Relaxed structures: NaYAsBr

Biaxial strain was applied to NaYAsBr in the (0001) plane. Positive strain is tensile. The atoms and the rest of the lattice relaxed, so that the only stress is the imposed one.

NaYAsBr (R3m), relaxed in LDA:
{"group": "R3m", "cell": {"a": 4.123, "c": 20.616}, "sites": [["As", "3a", 0, 0, 0.2439], ["Br", "3a", 0, 0, 0.7544], ["Na", "3a", 0, 0, 0.9886], ["Y", "3a", 0, 0, 0.5132]]}

NaYAsBr (R3m), -2% biaxial strain in the (0001) plane, relaxed in LDA:
{"group": "R3m", "cell": {"a": 4.041, "c": 20.962}, "sites": [["As", "3a", 0, 0, 0.2444], ["Br", "3a", 0, 0, 0.7539], ["Na", "3a", 0, 0, 0.9889], ["Y", "3a", 0, 0, 0.5128]]}

NaYAsBr (R3m), -1% biaxial strain in the (0001) plane, relaxed in LDA:
{"group": "R3m", "cell": {"a": 4.082, "c": 20.789}, "sites": [["As", "3a", 0, 0, 0.2442], ["Br", "3a", 0, 0, 0.7541], ["Na", "3a", 0, 0, 0.9887], ["Y", "3a", 0, 0, 0.513]]}

NaYAsBr (R3m), +1% biaxial strain in the (0001) plane, relaxed in LDA:
{"group": "R3m", "cell": {"a": 4.164, "c": 20.442}, "sites": [["As", "3a", 0, 0, 0.2436], ["Br", "3a", 0, 0, 0.7546], ["Na", "3a", 0, 0, 0.9884], ["Y", "3a", 0, 0, 0.5134]]}

NaYAsBr (R3m), +2% biaxial strain in the (0001) plane, relaxed in LDA:
{"group": "R3m", "cell": {"a": 4.206, "c": 20.264}, "sites": [["As", "3a", 0, 0, 0.7568], ["Br", "3a", 0, 0, 0.2452], ["Na", "3a", 0, 0, 0.0117], ["Y", "3a", 0, 0, 0.4863]]}

NaYAsBr (R3m), +2% biaxial strain in the (0001) plane, other dimensions held, relaxed in LDA:
{"group": "R3m", "cell": {"a": 4.206, "c": 20.615}, "sites": [["As", "3a", 0, 0, 0.7572], ["Br", "3a", 0, 0, 0.244], ["Na", "3a", 0, 0, 0.0126], ["Y", "3a", 0, 0, 0.4861]]}
